Relaxed structures: SrPS3

In SrPS3, one S atom in 24 (site 1 of 3) was replaced by Se or Sb. All runs used one cell of 40 atoms, in which the atoms and the lattice relaxed.

SrPS3 (P21/c), relaxed in r2SCAN+D4:
{"group": "P2_1/c", "cell": {"a": 6.658, "b": 7.577, "c": 11.375, "beta": 124.19}, "sites": [["P", "4e", 0.1285, 0.6079, 0.0656], ["S", "4e", 0.0931, 0.2012, 0.9428], ["S", "4e", 0.282, 0.6896, 0.9637], ["S", "4e", 0.3602, 0.5041, 0.2601], ["Sr", "4e", 0.2078, 0.1122, 0.2491]]}

Se substituting for S (site 1 of 3) in SrPS3 (P21/c), 1 in 24, relaxed in HSE06:
40
Lattice="6.784 7.6624 0.0025 -6.7798 7.6587 -0.0044 -6.499 -0.0029 9.4667" pbc="T T T"
S -2.108 5.252 0.352
S -2.106 12.919 0.36
S -0.957 1.562 0.561
P 0.452 3.021 0.612
S -0.972 9.228 0.564
P 0.44 10.682 0.618
Sr -3.085 2.908 2.329
Sr -0.136 6.804 2.33
S 2.798 7.61 2.289
S -4.051 7.664 2.298
S 0.79 3.812 2.428
Sr -6.978 6.784 2.365
Sr -3.057 10.62 2.37
S 0.773 11.463 2.44
P 3.107 6.84 4.124
P -3.719 6.881 4.12
Se -2.191 5.325 4.197
S -2.262 13.046 4.181
S -7.927 9.093 4.372
S -1.149 9.093 4.381
S 1.433 6.232 5.08
S -5.376 6.25 5.095
S -4.232 2.249 5.299
P -9.588 8.469 5.346
S -4.223 9.95 5.305
P -2.817 8.49 5.357
S -7.266 3.847 7.025
S -7.279 11.507 7.036
Sr -3.454 4.695 7.124
Sr -6.315 8.543 7.095
Sr 0.462 8.529 7.099
Sr -3.426 12.372 7.104
S -9.252 7.682 7.166
S -2.493 7.698 7.176
P -6.944 4.635 8.846
S -5.536 6.098 8.894
P -6.942 12.299 8.851
S -5.53 13.753 8.899
S -4.387 2.397 9.103
S -4.398 10.059 9.106

Se substituting for S (site 1 of 3) in SrPS3 (P21/c), 1 in 24, relaxed in PBEsol:
40
Lattice="6.6376 7.516 -0.0058 -6.6354 7.514 0.0034 -6.3708 -0.0024 9.34" pbc="T T T"
S -2.108 12.721 0.35
S -2.107 5.201 0.351
S -0.995 1.497 0.52
S -1.013 9.017 0.517
P 0.439 2.941 0.615
P 0.423 10.455 0.616
S -3.947 7.514 2.216
S 2.764 7.452 2.201
Sr -3.011 2.871 2.302
Sr -6.85 6.675 2.337
Sr -0.15 6.699 2.298
Sr -2.977 10.438 2.341
S 0.748 3.733 2.447
S 0.724 11.235 2.455
P -3.643 6.725 4.052
P 3.041 6.686 4.054
Se -2.088 5.19 4.174
S -2.16 12.761 4.162
S -7.717 8.971 4.323
S -1.085 8.965 4.325
S -5.313 6.082 5.021
S 1.352 6.068 5.001
S -4.205 2.244 5.192
S -4.195 9.797 5.199
P -9.391 8.335 5.291
P -2.767 8.35 5.291
S -7.096 3.784 6.885
S -7.108 11.297 6.891
Sr -3.408 4.586 7.023
Sr 0.458 8.348 7
Sr -6.173 8.361 7.001
Sr -3.378 12.118 7.007
S -9.088 7.548 7.128
S -2.473 7.556 7.127
P -6.803 4.572 8.723
P -6.802 12.089 8.723
S -5.372 6.021 8.809
S -5.366 13.528 8.815
S -4.259 2.302 8.985
S -4.272 9.82 8.984

Se substituting for S (site 1 of 3) in SrPS3 (P21/c), 1 in 24, relaxed in r2SCAN:
40
Lattice="6.7431 7.6442 -0.0036 -6.7409 7.6422 0.0025 -6.4699 -0.0016 9.4751" pbc="T T T"
S -2.113 5.252 0.348
S -2.114 12.901 0.353
S -0.966 1.549 0.552
P 0.452 3.006 0.615
S -0.982 9.196 0.555
P 0.437 10.649 0.622
Sr -3.058 2.908 2.338
Sr -0.151 6.795 2.33
S -4.026 7.644 2.292
S 2.787 7.587 2.278
S 0.778 3.798 2.438
Sr -6.955 6.776 2.368
Sr -3.028 10.602 2.376
S 0.757 11.433 2.45
P 3.084 6.815 4.12
P -3.708 6.859 4.12
Se -2.172 5.305 4.208
S -2.24 13.005 4.195
S -7.867 9.086 4.389
S -1.129 9.083 4.391
S -5.371 6.226 5.093
S 1.402 6.207 5.074
S -4.226 2.254 5.294
S -4.217 9.94 5.301
P -9.534 8.46 5.36
P -2.805 8.48 5.364
S -7.223 3.845 7.025
S -7.236 11.487 7.036
Sr -3.455 4.678 7.122
Sr -6.272 8.518 7.107
Sr 0.463 8.503 7.105
Sr -3.427 12.339 7.108
S -9.211 7.671 7.187
S -2.495 7.685 7.189
P -6.913 4.636 8.853
S -5.498 6.097 8.911
P -6.913 12.281 8.857
S -5.495 13.734 8.918
S -4.352 2.38 9.117
S -4.364 10.027 9.121

Se substituting for S (site 1 of 3) in SrPS3 (P21/c), 1 in 24, relaxed in r2SCAN+D4:
40
Lattice="6.6831 7.5893 -0.0073 -6.6818 7.5882 0.0058 -6.4176 -0.0015 9.4343" pbc="T T T"
S -2.109 5.227 0.347
S -2.112 12.821 0.347
S -0.974 1.527 0.538
S -0.991 9.12 0.539
P 0.446 2.977 0.614
P 0.431 10.567 0.619
Sr -3.026 2.895 2.329
Sr -0.159 6.756 2.32
S 2.77 7.527 2.256
S -3.983 7.586 2.271
S 0.762 3.767 2.438
Sr -6.904 6.736 2.359
Sr -2.995 10.535 2.367
S 0.738 11.347 2.449
P -3.677 6.803 4.1
P 3.056 6.76 4.099
Se -2.138 5.257 4.201
S -2.206 12.902 4.189
S -7.785 9.034 4.375
S -1.107 9.029 4.375
S 1.373 6.151 5.047
S -5.341 6.169 5.067
S -4.208 2.249 5.258
P -9.454 8.407 5.341
P -2.785 8.426 5.34
S -4.199 9.88 5.265
S -7.155 3.823 6.987
S -7.166 11.409 6.995
Sr -3.437 4.637 7.089
Sr -6.212 8.449 7.077
Sr 0.462 8.434 7.073
Sr -3.408 12.243 7.075
S -9.142 7.622 7.17
S -2.487 7.634 7.167
P -6.855 4.61 8.816
P -6.856 12.2 8.818
S -5.438 6.064 8.886
S -5.435 13.647 8.892
S -4.303 2.351 9.081
S -4.316 9.943 9.084

Sb substituting for S (site 1 of 3) in SrPS3 (P21/c), 1 in 24, spin-polarized, relaxed in HSE06:
40
Lattice="6.9055 7.7802 -0.0328 -6.8338 7.7171 0.015 -6.6215 -0.0412 9.4329" pbc="T T T"
S -2.103 5.278 0.418
S -2.082 13.057 0.357
S -0.946 9.374 0.536
S -0.916 1.597 0.588
P 0.482 3.073 0.634
P 0.466 10.83 0.576
S 2.971 7.624 2.223
Sr -3.202 2.768 2.282
Sr 0.05 7.013 2.253
S -4.168 7.811 2.289
S 0.863 3.89 2.424
Sr -7.04 6.814 2.39
Sr -3.07 10.723 2.363
S 0.834 11.598 2.396
Sb -1.973 5.292 4.115
P 3.224 6.892 4.091
P -3.76 6.997 4.098
S -2.21 13.155 4.191
S -8.044 9.126 4.374
S -1.185 9.231 4.367
S 1.519 6.322 5.009
S -5.432 6.386 5.106
S -4.32 2.176 5.272
P -2.856 8.596 5.332
S -4.242 10.078 5.342
P -9.695 8.49 5.359
S -7.391 3.849 7.029
Sr -6.422 8.633 7.031
Sr 0.444 8.63 7.038
S -7.459 11.602 6.978
Sr -3.638 4.684 7.108
S -2.485 7.704 7.104
Sr -3.417 12.517 7.091
S -9.347 7.717 7.182
P -7.07 4.642 8.849
S -5.678 6.128 8.85
P -7.062 12.407 8.78
S -5.64 13.853 8.809
S -4.502 10.156 9.017
S -4.498 2.408 9.052

Sb substituting for S (site 1 of 3) in SrPS3 (P21/c), 1 in 24, spin-polarized, relaxed in PBEsol:
40
Lattice="6.7669 7.6216 -0.0403 -6.6992 7.562 0.017 -6.4968 -0.0429 9.2764" pbc="T T T"
S -2.09 12.846 0.332
S -2.09 5.236 0.45
S -1 9.149 0.466
S -0.958 1.539 0.555
P 0.471 2.994 0.649
P 0.438 10.586 0.556
S 2.939 7.453 2.126
Sr 0.032 6.92 2.235
S -4.056 7.639 2.184
Sr -3.155 2.739 2.251
Sr -6.916 6.696 2.342
Sr -2.992 10.525 2.321
S 0.764 11.346 2.399
S 0.832 3.819 2.451
P -3.67 6.795 3.998
P -3.531 14.289 4.025
Sb -1.851 5.126 4.102
S -2.108 12.849 4.148
S -7.844 8.993 4.298
S -1.12 9.079 4.294
S 1.447 6.151 4.919
S -5.369 6.194 4.999
S -4.292 2.169 5.152
P -2.812 8.421 5.239
S -4.213 9.902 5.207
P -9.504 8.345 5.282
S -7.316 11.369 6.783
S -7.223 3.787 6.874
Sr -6.281 8.426 6.904
Sr 0.433 8.438 6.918
Sr -3.606 4.569 6.981
S -2.471 7.539 7.038
Sr -3.359 12.244 6.968
S -9.188 7.572 7.121
P -6.935 12.181 8.603
P -6.929 4.583 8.711
S -5.512 6.055 8.74
S -5.483 13.607 8.682
S -4.377 2.305 8.914
S -4.386 9.902 8.853

Sb substituting for S (site 1 of 3) in SrPS3 (P21/c), 1 in 24, spin-polarized, relaxed in r2SCAN:
40
Lattice="6.8617 7.7549 -0.0363 -6.8002 7.7007 0.0214 -6.5909 -0.0351 9.4386" pbc="T T T"
S -2.098 13.031 0.348
S -2.104 5.282 0.42
S -0.963 9.336 0.525
S -0.927 1.588 0.581
P 0.484 3.057 0.638
P 0.455 10.791 0.58
S 2.958 7.595 2.215
Sr -3.184 2.771 2.291
Sr 0.032 7.002 2.26
S -4.146 7.788 2.28
S 0.858 3.875 2.433
Sr -7.026 6.809 2.388
Sr -3.042 10.703 2.368
S 0.805 11.561 2.409
Sb -1.966 5.27 4.13
P 3.201 6.862 4.089
P -3.757 6.971 4.096
S -2.193 13.109 4.203
S -7.987 9.122 4.387
S -1.17 9.214 4.378
S 1.491 6.292 5.007
S -5.437 6.361 5.101
S -4.314 2.18 5.269
P -2.853 8.583 5.338
S -4.241 10.069 5.333
P -9.643 8.483 5.371
S -7.344 3.853 7.028
Sr -6.379 8.607 7.044
Sr 0.439 8.6 7.045
S -7.42 11.579 6.974
Sr -3.642 4.668 7.103
S -2.499 7.694 7.122
Sr -3.418 12.482 7.096
S -9.306 7.707 7.2
P -7.038 12.387 8.782
S -5.609 13.833 8.827
P -7.035 4.649 8.855
S -5.636 6.134 8.866
S -4.472 10.123 9.031
S -4.462 2.391 9.063

Sb substituting for S (site 1 of 3) in SrPS3 (P21/c), 1 in 24, spin-polarized, relaxed in r2SCAN+D4:
40
Lattice="6.7996 7.6931 -0.0367 -6.7428 7.643 0.0226 -6.5346 -0.0326 9.3925" pbc="T T T"
S -2.098 12.943 0.338
S -2.098 5.257 0.422
S -0.98 9.253 0.507
S -0.939 1.567 0.566
P 0.478 3.027 0.638
P 0.444 10.699 0.577
S 2.94 7.531 2.194
Sr -3.156 2.762 2.281
Sr 0.021 6.963 2.255
S -4.101 7.723 2.254
S 0.843 3.841 2.435
Sr -6.975 6.767 2.372
Sr -3.01 10.631 2.357
S 0.778 11.464 2.408
Sb -1.932 5.217 4.13
P -3.726 6.907 4.072
P -3.568 14.445 4.091
S -2.16 12.999 4.194
S -7.904 9.069 4.367
S -1.148 9.153 4.36
S 1.464 6.233 4.984
S -5.41 6.295 5.069
S -4.293 2.175 5.231
P -9.56 8.429 5.347
P -2.835 8.521 5.312
S -4.225 10.003 5.294
S -7.348 11.494 6.925
S -7.269 3.834 6.985
Sr -6.318 8.53 7.011
Sr 0.437 8.525 7.012
Sr -3.624 4.624 7.065
S -2.495 7.639 7.1
Sr -3.395 12.378 7.062
S -9.237 7.657 7.178
P -6.979 12.301 8.736
P -6.972 4.626 8.815
S -5.569 6.103 8.837
S -5.546 13.738 8.797
S -4.411 2.359 9.023
S -4.424 10.033 8.99
